Relaxed structures: TiNbH4

In TiNbH4, every Ti atom was replaced by Zr or Sn. Each began in the structure of TiNbH4, and the atoms and the lattice relaxed within its symmetry.

SnNbH4 (R-3m), held on the lattice of TiNbH4, relaxed in PBEsol (VASP):
{"group": "R-3m", "cell": {"a": 3.147, "c": 15.412}, "sites": [["H", "6c", 0, 0, 0.207], ["H", "6c", 0, 0, 0.3803], ["Nb", "3b", 0, 0, 0.5], ["Sn", "3a", 0, 0, 0]]}
